Trigonal Na2CoGaO4 from first principles

Na2CoGaO4 was derived from Na2CoNiO4 (P-3m1; itself made from NaCoO2 by substitution) by replacing Ni by Ga.

How was it computed?
VASP relaxed the cell in PBE, with PBE PAW potentials (O, Na_pv, Co, Ga_d), a 520 eV cutoff, Gaussian smearing of 0.1 eV. A copy was also relaxed with the machine-learned potential SevenNet-0.

Computing times, on virtual CPUs of a shared server
Method | k-points | One run
PBE (VASP) | 15×15×4 | 93 s on 6 CPUs
SevenNet-0 | n/a | under 1 s on 1 CPU
One run is the wall time to compute the 8-atom cell from scratch, at fixed geometry with those k-points, plus any analysis of its bands, orbitals and charges, which differs between methods.

The properties listed below are for a state with no moment on Co. In PBE, the conduction edge lies off the points of symmetry and was only roughly located, which at times puts the electron mass 10% or more off. In PBE, the valence edge lies off the points of symmetry and was only roughly located, which at times puts the hole mass 10% or more off.

Where are the atoms?
data_Na2CoGaO4
_symmetry_space_group_name_H-M 'P-3m1'
_symmetry_Int_Tables_number 164
_cell_length_a 2.975
_cell_length_b 2.975
_cell_length_c 10.68
_cell_angle_alpha 90
_cell_angle_beta 90
_cell_angle_gamma 120
loop_
_atom_site_label
_atom_site_fract_x
_atom_site_fract_y
_atom_site_fract_z
O1 0.3333 0.6667 0.3982
O2 0.3333 0.6667 0.09
Na1 0.6667 0.3333 0.2429
Co1 0 0 0
Ga1 0 0 0.5

Na has 6 O at 2.37 to 2.39 Å; Ga has 6 O at 2.03 Å; Co has 6 O at 1.97 Å.

What is known of its stability?
At 0 K, SevenNet-0 finds it unstable, with imaginary vibration in a supercell of 32 atoms (down to 55i cm⁻¹).

What does the calculation predict?
Band gap (eV): PBE gives 1.01
Formation energy (eV/atom): PBE gives −1.555
Volume per atom (Å³): PBE gives 10.23, SevenNet-0 gives 10.62
Bulk modulus (GPa): SevenNet-0 gives 87
Harmonic-mean electron mass (m_e): PBE gives 1.860
Harmonic-mean hole mass (m_e): PBE gives 7.04

In PBE the gap is indirect; the valence edge is mainly Co d; the conduction edge is mainly Co d. In Quantum ESPRESSO, PBE gives a band gap of 0.90 eV.